Relaxed structures: CrMn2Co

Films of CrMn2Co with (110) faces were cut to different thicknesses. Each has the bulk's composition, and bare surfaces. The in-plane lattice was held at the bulk's, and all atoms relaxed.

The (110) surface of CrMn2Co (P4/mmm), 4.0 Å film, spin-polarized, relaxed in PBEsol (doubtful):
8
Lattice="5.5339 0 0 0 4.0292 0 0 0 15.0146" pbc="T T F"
Mn 1.386 0 6.492
Mn 4.148 0 6.492
Cr 0 2.015 6.573
Co 2.767 2.015 6.635
Cr 0 0 8.441
Co 2.767 0 8.38
Mn 1.386 2.015 8.522
Mn 4.148 2.015 8.522

The (110) surface of CrMn2Co (P4/mmm), 6.0 Å film, spin-polarized, relaxed in PBEsol (doubtful):
12
Lattice="5.5339 0 0 0 4.0292 0 0 0 17.0291" pbc="T T F"
Mn 1.391 0 6.504
Mn 4.143 0 6.504
Cr 0 2.015 6.534
Co 2.767 2.015 6.598
Cr 0 0 8.515
Co 2.767 0 8.515
Mn 1.368 2.015 8.515
Mn 4.166 2.015 8.515
Co 2.767 2.015 10.431
Mn 1.391 0 10.526
Mn 4.143 0 10.526
Cr 0 2.015 10.495

The (110) surface of CrMn2Co (P4/mmm), 8.1 Å film, spin-polarized, relaxed in PBEsol (doubtful):
16
Lattice="5.5339 0 0 0 4.0292 0 0 0 19.0437" pbc="T T F"
Mn 1.389 0 6.494
Mn 4.145 0 6.494
Cr 0 2.015 6.545
Co 2.767 2.015 6.616
Cr 0 0 8.508
Co 2.767 0 8.516
Mn 1.367 2.015 8.514
Mn 4.167 2.015 8.514
Mn 1.367 0 10.53
Mn 4.167 0 10.53
Cr 0 2.015 10.536
Co 2.767 2.015 10.528
Co 2.767 0 12.428
Cr 0 0 12.499
Mn 1.389 2.015 12.55
Mn 4.145 2.015 12.55
